Relaxed structures from a DFT study of Mg on Li's site in LiTaO3 (R3c)

They can include metastable forms and reference structures, such as a clean host or a free molecule. Learned potentials proposed many of the starting structures, and made any amorphous part.

A periodic cell (Li15MgO48Ta16, charge +1), relaxed in r2SCAN:
80
Lattice="5.1374 -8.8982 0 -5.1374 -8.8982 0 -5.1374 -2.9661 -9.201" pbc="T T T"
Li -2.588 -16.316 -9.17
Li -5.125 -11.881 -9.169
Li -2.551 -7.404 -9.164
Mg 0.001 -11.859 -9.082
Ta -5.139 -14.83 -8.47
Ta -7.653 -10.362 -8.485
Ta -2.61 -10.351 -8.485
Ta -5.144 -5.985 -8.48
O -4.217 -19.522 -7.573
O -1.528 -11.69 -7.574
O -4.515 -4.378 -7.574
O -4.132 -16.154 -7.517
O -6.786 -15.035 -7.519
O -1.648 -15.038 -7.518
O -4.488 -13.294 -7.523
O -6.694 -11.704 -7.519
O -4.216 -10.58 -7.513
O -7.051 -8.848 -7.518
O -1.922 -8.842 -7.527
O -4.138 -7.263 -7.511
Li -2.563 -13.338 -6.882
Li 0.006 -8.903 -6.884
Li -2.59 -4.449 -6.894
Li -5.136 -8.898 -6.829
Ta -2.575 -16.309 -6.171
Ta -5.136 -11.875 -6.17
Ta -2.558 -7.416 -6.172
Ta 0.001 -11.864 -6.14
O -3.573 -17.645 -5.226
O -3.217 -14.779 -5.218
O -6.134 -13.192 -5.21
O -0.999 -13.197 -5.228
O -3.481 -12.068 -5.222
O -5.775 -10.335 -5.222
O -0.65 -10.33 -5.23
O -3.566 -8.733 -5.218
O -6.065 -7.621 -5.216
O -0.916 -7.617 -5.212
O -3.212 -5.877 -5.228
O -3.483 -3.165 -5.225
Li -2.576 -10.373 -4.564
Li 2.581 -10.376 -4.57
Li -5.132 -5.946 -4.566
Li 0.004 -5.931 -4.574
Ta -2.575 -13.354 -3.883
Ta -5.139 -8.898 -3.88
Ta 0.002 -8.889 -3.881
Ta -2.559 -4.456 -3.885
O -1.643 -18.006 -2.915
O -1.566 -14.662 -2.915
O -4.22 -13.548 -2.92
O 0.926 -13.549 -2.922
O -1.92 -11.816 -2.926
O -4.129 -10.214 -2.917
O 1.001 -10.223 -2.92
O -1.636 -9.103 -2.914
O -4.495 -7.363 -2.923
O 0.656 -7.364 -2.921
O -1.566 -5.78 -2.918
O -1.925 -2.921 -2.919
Li 0 -11.863 -2.259
Li -2.571 -7.423 -2.277
Li 2.589 -7.416 -2.269
Li 0.002 -2.949 -2.265
Ta 0.015 -14.808 -1.594
Ta -2.556 -10.403 -1.593
Ta 2.547 -10.387 -1.593
Ta 0.002 -5.931 -1.602
O -0.98 -16.175 -0.627
O -0.64 -13.297 -0.62
O -3.578 -11.701 -0.622
O 1.567 -11.703 -0.617
O -0.923 -10.587 -0.615
O -3.245 -8.857 -0.624
O 1.934 -8.844 -0.623
O -0.994 -7.267 -0.63
O -3.487 -6.141 -0.618
O 1.653 -6.125 -0.625
O -0.654 -4.4 -0.63
O -0.911 -1.659 -0.621

A periodic cell (Li37MgO114Ta38, charge +1), relaxed in r2SCAN:
190
Lattice="7.706 10.3812 4.6005 12.8434 -1.483 -4.6005 -5.1374 11.8642 -4.6005" pbc="T T T"
Mg 7.706 10.382 -9.093
O 8.325 8.97 -7.585
O 6.176 10.554 -7.586
O 8.621 11.622 -7.586
Li 5.14 8.906 -6.881
Li 10.259 8.896 -6.887
Li 7.711 13.34 -6.882
Ta 10.287 5.931 -6.17
Ta 2.562 10.371 -6.17
Ta 10.27 14.841 -6.17
Ta 7.706 10.381 -6.143
O 12.198 3.013 -5.222
O 9.274 4.612 -5.218
O 6.785 5.723 -5.224
O 11.927 5.728 -5.217
O 4.494 7.464 -5.225
O 9.628 7.47 -5.233
O 1.566 9.054 -5.216
O 6.707 9.052 -5.235
O 11.843 9.058 -5.222
O -0.922 10.179 -5.221
O 4.224 10.176 -5.233
O 9.36 10.181 -5.236
O 1.928 11.912 -5.221
O 7.055 11.915 -5.236
O 12.203 11.914 -5.224
O 4.134 13.51 -5.223
O 9.27 13.502 -5.231
O 6.786 14.624 -5.224
O 11.92 14.623 -5.22
O 9.628 16.365 -5.218
O 11.845 17.956 -5.22
Li 10.277 2.976 -4.567
Li 2.568 7.411 -4.564
Li 7.707 7.409 -4.564
Li 12.849 7.415 -4.564
Li 0.01 11.857 -4.567
Li 5.132 11.866 -4.564
Li 10.281 11.867 -4.564
Li 7.704 16.317 -4.564
Li 12.834 16.308 -4.567
Ta 10.228 0.034 -3.889
Ta 7.71 4.449 -3.881
Ta 12.846 4.448 -3.871
Ta -0.004 8.896 -3.871
Ta 5.126 8.896 -3.876
Ta 10.282 8.89 -3.876
Ta 2.566 13.344 -3.88
Ta -2.516 13.37 -3.889
Ta 7.709 13.358 -3.875
Ta 12.841 13.35 -3.881
Ta 15.404 17.739 -3.888
Ta 10.273 17.8 -3.871
O 8.623 -0.198 -2.916
O 5.781 1.533 -2.925
O 10.921 1.535 -2.929
O 3.569 3.126 -2.923
O 8.709 3.124 -2.922
O 13.851 3.121 -2.923
O 6.055 4.242 -2.922
O 11.196 4.243 -2.922
O 3.211 5.982 -2.924
O 8.349 5.98 -2.924
O 13.49 5.978 -2.92
O 0.999 7.576 -2.917
O 6.14 7.579 -2.926
O 11.279 7.572 -2.922
O -1.656 8.691 -2.924
O 3.485 8.693 -2.924
O 8.627 8.691 -2.93
O 13.765 8.69 -2.923
O 0.644 10.43 -2.923
O 5.781 10.43 -2.931
O 10.917 10.429 -2.928
O 16.059 10.429 -2.924
O -1.564 12.022 -2.927
O 3.571 12.026 -2.922
O 8.709 12.026 -2.928
O 13.849 12.023 -2.921
O 0.919 13.142 -2.924
O 6.061 13.14 -2.928
O 11.197 13.141 -2.924
O 16.333 13.141 -2.924
O -1.915 14.879 -2.917
O 3.214 14.883 -2.923
O 8.353 14.883 -2.924
O 13.49 14.881 -2.925
O 1.004 16.474 -2.923
O 6.142 16.476 -2.922
O 11.278 16.475 -2.921
O 16.41 16.466 -2.915
O 3.489 17.593 -2.924
O 8.628 17.594 -2.919
O 13.76 17.591 -2.928
O 10.922 19.335 -2.925
Li 7.698 1.488 -2.256
Li -0.001 5.936 -2.266
Li 5.136 5.935 -2.268
Li 10.274 5.931 -2.267
Li 15.409 5.929 -2.266
Li 2.568 10.381 -2.267
Li 7.706 10.38 -2.271
Li 12.84 10.378 -2.268
Li 0.009 14.833 -2.256
Li 5.14 14.829 -2.268
Li 10.275 14.829 -2.267
Li 15.41 14.82 -2.257
Li 7.709 19.278 -2.266
Ta 0.012 2.989 -1.598
Ta 5.144 2.975 -1.592
Ta 10.276 2.967 -1.578
Ta 2.567 7.411 -1.576
Ta 7.706 7.415 -1.581
Ta 12.848 7.414 -1.576
Ta 17.955 7.413 -1.597
Ta 0.001 11.862 -1.578
Ta 5.138 11.864 -1.581
Ta 10.275 11.863 -1.581
Ta 15.402 11.864 -1.592
Ta 2.574 16.303 -1.592
Ta 7.704 16.317 -1.576
Ta 12.842 16.313 -1.578
Ta 5.152 20.741 -1.598
O 1.885 0.038 -0.631
O 4.13 1.629 -0.634
O 1.65 2.758 -0.626
O 6.78 2.758 -0.622
O 4.491 4.493 -0.621
O 9.629 4.498 -0.623
O 1.563 6.091 -0.621
O 6.7 6.094 -0.624
O 11.841 6.093 -0.622
O 4.215 7.208 -0.621
O 9.354 7.208 -0.624
O 14.496 7.206 -0.622
O 1.927 8.947 -0.623
O 7.062 8.948 -0.629
O 12.203 8.947 -0.622
O 17.339 8.95 -0.627
O 4.135 10.543 -0.622
O 9.273 10.541 -0.627
O 14.416 10.542 -0.619
O 19.576 10.512 -0.632
O 1.65 11.66 -0.622
O 6.787 11.659 -0.628
O 11.924 11.654 -0.625
O 17.075 11.661 -0.635
O 4.498 13.399 -0.626
O 9.633 13.397 -0.624
O 14.774 13.393 -0.623
O 1.568 14.997 -0.621
O 6.704 14.994 -0.62
O 11.842 14.988 -0.621
O 4.214 16.113 -0.621
O 9.354 16.107 -0.623
O 1.915 17.856 -0.635
O 7.063 17.85 -0.623
O 4.131 19.44 -0.626
O 1.659 20.596 -0.631
Li 7.702 4.449 0.029
Li 2.567 4.456 0.034
Li 5.139 8.898 0.024
Li 10.275 8.899 0.024
Li 15.408 8.892 0.034
Li 7.706 13.346 0.024
Li 12.846 13.342 0.028
Li 2.573 13.351 0.028
Li 5.145 17.795 0.033
Ta 5.136 5.931 0.72
Ta 10.271 5.925 0.714
Ta 2.564 10.388 0.714
Ta 7.705 10.381 0.712
Ta 12.844 10.381 0.72
Ta 5.136 14.832 0.72
Ta 10.282 14.831 0.713
O 3.489 5.723 1.68
O 5.78 7.464 1.68
O 10.921 7.463 1.676
O 3.57 9.058 1.678
O 8.71 9.061 1.675
O 13.85 9.06 1.682
O 6.06 10.173 1.674
O 11.197 10.175 1.681
O 8.348 11.914 1.673
O 6.14 13.51 1.682
O 8.627 14.626 1.676
O 5.779 16.365 1.68
Li 7.707 7.425 2.322
Li 5.147 11.86 2.32
Li 10.269 11.86 2.315

A periodic cell (Li15MgO48Ta16, charge +1), relaxed in HSE06:
80
Lattice="5.1374 -8.8982 0 -5.1374 -8.8982 0 -5.1374 -2.9661 -9.201" pbc="T T T"
Li -7.685 -16.304 -9.176
Li -2.587 -16.315 -9.181
Li -5.126 -11.884 -9.18
Mg 0.003 -11.864 -9.098
Ta -5.138 -14.829 -8.468
Ta -7.653 -10.362 -8.483
Ta -2.614 -10.348 -8.483
Ta -5.147 -5.989 -8.482
O -4.207 -19.535 -7.575
O -1.524 -11.672 -7.573
O -4.534 -4.383 -7.576
O -4.128 -16.137 -7.513
O -1.637 -15.05 -7.517
O -6.775 -15.047 -7.517
O -4.505 -13.296 -7.52
O -6.692 -11.686 -7.516
O -4.206 -10.591 -7.509
O -7.069 -8.851 -7.513
O -1.94 -8.844 -7.524
O -4.133 -7.244 -7.506
Li -2.564 -13.339 -6.895
Li 0.006 -8.905 -6.897
Li -2.589 -4.451 -6.906
Li -5.137 -8.898 -6.837
Ta -2.576 -16.309 -6.166
Ta -5.137 -11.879 -6.166
Ta -2.557 -7.416 -6.164
Ta 0.003 -11.866 -6.138
O -3.578 -17.628 -5.221
O -3.199 -14.781 -5.212
O -6.138 -13.177 -5.204
O -1.002 -13.178 -5.224
O -3.491 -12.081 -5.221
O -5.757 -10.338 -5.222
O -0.631 -10.334 -5.227
O -3.57 -8.717 -5.216
O -6.075 -7.631 -5.215
O -0.926 -7.629 -5.208
O -3.195 -5.877 -5.225
O -3.495 -3.177 -5.223
Li -7.692 -10.377 -4.581
Li -2.576 -10.375 -4.575
Li -5.132 -5.946 -4.578
Li 0.005 -5.933 -4.585
Ta -2.576 -13.353 -3.878
Ta -5.139 -8.899 -3.881
Ta 0 -8.888 -3.876
Ta -2.559 -4.454 -3.878
O -1.631 -18.016 -2.916
O -1.562 -14.646 -2.909
O -4.208 -13.562 -2.914
O 0.935 -13.561 -2.918
O -1.937 -11.819 -2.923
O -4.126 -10.198 -2.913
O 1.005 -10.204 -2.916
O -1.628 -9.115 -2.912
O -4.512 -7.367 -2.922
O 0.638 -7.366 -2.916
O -1.561 -5.761 -2.911
O -1.941 -2.923 -2.916
Li -2.548 -16.318 -2.28
Li 0 -11.863 -2.27
Li -2.574 -7.424 -2.289
Li 0.001 -2.95 -2.277
Ta 0.018 -14.809 -1.594
Ta -2.553 -10.409 -1.593
Ta 2.543 -10.387 -1.595
Ta 0.002 -5.934 -1.597
O -0.978 -16.163 -0.623
O -0.62 -13.301 -0.619
O -3.579 -11.687 -0.618
O 1.565 -11.685 -0.613
O -0.935 -10.599 -0.612
O -3.23 -8.863 -0.624
O 1.951 -8.847 -0.621
O -1.001 -7.25 -0.622
O -3.498 -6.152 -0.616
O 1.643 -6.139 -0.62
O -0.634 -4.402 -0.625
O -0.923 -1.665 -0.62

A periodic cell (Li15MgO48Ta16, net moment 1 μB), relaxed in HSE06:
80
Lattice="5.1374 -8.8982 0 -5.1374 -8.8982 0 -5.1374 -2.9661 -9.201" pbc="T T T"
Li -7.683 -16.287 -9.199
Li -2.591 -16.315 -9.161
Mg 0.007 -11.871 -9.085
Ta -5.142 -14.826 -8.468
Ta -7.635 -10.384 -8.51
Ta -2.62 -10.342 -8.484
Ta -5.135 -6.008 -8.52
O -4.222 -19.525 -7.562
O -1.54 -11.666 -7.568
O -4.138 -16.139 -7.517
O -6.775 -15.04 -7.516
O -1.65 -15.049 -7.518
O -4.496 -13.297 -7.516
O -6.69 -11.708 -7.508
O -4.208 -10.583 -7.506
O -7.102 -8.872 -7.483
O -1.931 -8.84 -7.52
O -4.133 -7.249 -7.498
O -4.571 -4.379 -7.542
Li -5.114 -17.813 -6.941
Li -2.554 -13.349 -6.931
Li -2.601 -4.463 -6.917
Li -5.168 -8.897 -6.829
Ta -2.549 -16.301 -6.2
Ta -5.136 -11.881 -6.168
Ta 0.026 -11.864 -6.162
Ta -2.564 -7.42 -6.164
O -3.577 -17.6 -5.183
O -3.206 -14.782 -5.208
O -6.126 -13.178 -5.193
O -0.988 -13.156 -5.185
O -3.493 -12.074 -5.223
O -5.754 -10.335 -5.222
O -0.648 -10.337 -5.214
O -3.559 -8.723 -5.205
O -6.055 -7.633 -5.224
O -0.934 -7.615 -5.202
O -3.195 -5.872 -5.226
O -3.477 -3.167 -5.218
Li -5.121 -14.837 -4.595
Li -7.687 -10.359 -4.595
Li -2.566 -10.405 -4.587
Li -5.127 -5.951 -4.598
Ta -2.562 -13.378 -3.913
Ta -5.139 -8.896 -3.876
Ta 0.011 -8.913 -3.913
Ta -2.565 -4.451 -3.877
O -1.637 -18.004 -2.92
O -1.56 -14.662 -2.908
O -4.218 -13.562 -2.917
O 0.932 -13.547 -2.915
O -1.978 -11.829 -2.89
O -4.152 -10.195 -2.903
O 1.008 -10.22 -2.909
O -1.639 -9.112 -2.899
O -4.502 -7.361 -2.924
O 0.6 -7.391 -2.882
O -1.579 -5.755 -2.903
O -1.93 -2.919 -2.914
Li -5.129 -11.863 -2.309
Li -0.004 -11.869 -2.278
Li -2.576 -7.441 -2.27
Li 2.562 -7.429 -2.306
Ta 0.013 -14.813 -1.594
Ta -2.53 -10.395 -1.625
Ta 2.542 -10.387 -1.592
Ta 0.029 -5.926 -1.641
O -0.967 -16.165 -0.613
O -0.624 -13.3 -0.619
O -3.572 -11.659 -0.581
O 1.577 -11.691 -0.605
O -0.915 -10.599 -0.614
O -3.239 -8.851 -0.611
O 1.949 -8.846 -0.622
O -0.997 -7.228 -0.58
O -3.503 -6.144 -0.617
O 1.661 -6.138 -0.621
O -0.641 -4.396 -0.614
O -0.928 -1.652 -0.619
Li 0.006 -8.898 -0.011

A periodic cell (Li15MgO48Ta16, charge +1), relaxed in DD-RSH-CAM:
80
Lattice="5.1374 -8.8982 0 -5.1374 -8.8982 0 -5.1374 -2.9661 -9.201" pbc="T T T"
Li -7.684 -16.305 -9.184
Li -2.588 -16.314 -9.189
Li -5.127 -11.885 -9.188
Mg 0.003 -11.864 -9.097
Ta -5.138 -14.829 -8.471
Ta -7.655 -10.362 -8.485
Ta -2.612 -10.349 -8.485
Ta -5.146 -5.987 -8.484
O -4.198 -19.549 -7.577
O -1.516 -11.657 -7.575
O -4.551 -4.384 -7.578
O -4.122 -16.12 -7.511
O -6.763 -15.061 -7.515
O -1.624 -15.064 -7.515
O -4.523 -13.301 -7.517
O -6.687 -11.668 -7.514
O -4.192 -10.605 -7.507
O -7.088 -8.856 -7.511
O -1.958 -8.849 -7.521
O -4.128 -7.225 -7.504
Li -5.132 -17.803 -6.904
Li -2.564 -13.341 -6.903
Li -2.588 -4.451 -6.914
Li -5.136 -8.898 -6.845
Ta -2.576 -16.309 -6.168
Ta -5.137 -11.878 -6.168
Ta -2.557 -7.415 -6.166
Ta 0.003 -11.866 -6.143
O -3.584 -17.61 -5.217
O -3.181 -14.785 -5.208
O -6.144 -13.159 -5.201
O -1.007 -13.16 -5.221
O -3.503 -12.095 -5.217
O -5.74 -10.342 -5.219
O -0.614 -10.339 -5.224
O -3.575 -8.7 -5.214
O -6.087 -7.645 -5.213
O -0.939 -7.642 -5.204
O -3.177 -5.88 -5.221
O -3.508 -3.19 -5.22
Li -7.693 -10.377 -4.589
Li -2.577 -10.376 -4.583
Li -5.132 -5.947 -4.585
Li 0.004 -5.933 -4.593
Ta -2.575 -13.354 -3.879
Ta -5.138 -8.899 -3.885
Ta -0.001 -8.888 -3.877
Ta -2.559 -4.453 -3.879
O -1.617 -18.029 -2.913
O -1.556 -14.63 -2.905
O -4.196 -13.576 -2.91
O 0.947 -13.575 -2.914
O -1.955 -11.822 -2.918
O -4.121 -10.18 -2.91
O 1.012 -10.186 -2.912
O -1.617 -9.128 -2.908
O -4.53 -7.372 -2.918
O 0.62 -7.37 -2.912
O -1.555 -5.744 -2.908
O -1.959 -2.926 -2.911
Li -2.547 -16.318 -2.287
Li 0 -11.863 -2.277
Li -2.574 -7.424 -2.296
Li 0.001 -2.949 -2.284
Ta 0.018 -14.811 -1.595
Ta -2.555 -10.407 -1.595
Ta 2.545 -10.385 -1.596
Ta 0.002 -5.934 -1.598
O -0.976 -16.156 -0.618
O -0.603 -13.307 -0.615
O -3.584 -11.669 -0.615
O 1.56 -11.666 -0.61
O -0.949 -10.612 -0.609
O -3.225 -8.868 -0.619
O 1.968 -8.851 -0.618
O -1.008 -7.233 -0.619
O -3.511 -6.165 -0.613
O 1.632 -6.154 -0.616
O -0.616 -4.405 -0.621
O -0.93 -1.667 -0.615

A periodic cell (Li15MgO48Ta16, net moment 1 μB), relaxed in DD-RSH-CAM:
80
Lattice="5.1374 -8.8982 0 -5.1374 -8.8982 0 -5.1374 -2.9661 -9.201" pbc="T T T"
Li -7.677 -16.294 -9.183
Li -2.598 -16.314 -9.158
Li -5.147 -11.902 -9.185
Mg 0.018 -11.861 -9.105
Ta -5.158 -14.782 -8.501
Ta -7.671 -10.389 -8.502
Ta -2.61 -10.352 -8.485
Ta -5.132 -5.983 -8.49
O -4.209 -19.535 -7.552
O -1.516 -11.66 -7.572
O -4.546 -4.372 -7.579
O -4.109 -16.128 -7.524
O -6.763 -15.069 -7.505
O -1.619 -15.056 -7.523
O -4.495 -13.296 -7.486
O -6.68 -11.671 -7.506
O -4.186 -10.598 -7.503
O -7.084 -8.854 -7.52
O -1.955 -8.851 -7.519
O -4.13 -7.225 -7.497
Li -5.119 -17.782 -6.922
Li -7.714 -13.35 -6.929
Li -2.563 -13.352 -6.892
Li -5.162 -8.892 -6.825
Ta -2.599 -16.316 -6.202
Ta -5.132 -11.884 -6.173
Ta -2.556 -7.413 -6.169
Ta 0.003 -11.862 -6.147
O -3.595 -17.616 -5.22
O -3.189 -14.791 -5.226
O -6.146 -13.159 -5.197
O -1.004 -13.175 -5.238
O -3.502 -12.094 -5.216
O -5.741 -10.342 -5.222
O -0.621 -10.344 -5.216
O -3.577 -8.703 -5.218
O -6.094 -7.649 -5.235
O -0.941 -7.641 -5.201
O -3.177 -5.88 -5.218
O -3.508 -3.188 -5.216
Li -5.121 -14.828 -4.607
Li -7.687 -10.363 -4.596
Li -2.594 -10.384 -4.569
Li -5.144 -5.969 -4.593
Ta -2.56 -13.364 -3.889
Ta -5.153 -8.894 -3.888
Ta -0.001 -8.894 -3.877
Ta -2.563 -4.453 -3.876
O -1.944 -11.848 -2.963
O -1.646 -18.022 -2.925
O -1.551 -14.653 -2.905
O -4.195 -13.586 -2.912
O 0.945 -13.564 -2.911
O -4.171 -10.16 -2.908
O 1.006 -10.192 -2.902
O -1.623 -9.126 -2.92
O -4.524 -7.355 -2.934
O 0.615 -7.374 -2.91
O -1.561 -5.743 -2.902
O -1.954 -2.924 -2.915
Li -2.546 -16.319 -2.302
Li -0.032 -11.853 -2.251
Li -5.117 -11.843 -2.291
Li -2.593 -7.447 -2.276
Ta 0.018 -14.815 -1.594
Ta -2.571 -10.426 -1.62
Ta 2.553 -10.381 -1.59
Ta 0.005 -5.929 -1.602
O -0.971 -16.164 -0.613
O -0.61 -13.316 -0.616
O -3.586 -11.698 -0.601
O 1.593 -11.675 -0.604
O -0.881 -10.627 -0.557
O 1.962 -8.85 -0.616
O -3.23 -8.801 -0.579
O -0.997 -7.223 -0.613
O 1.637 -6.154 -0.616
O -3.506 -6.145 -0.615
O -0.618 -4.402 -0.622
O -0.919 -1.653 -0.618
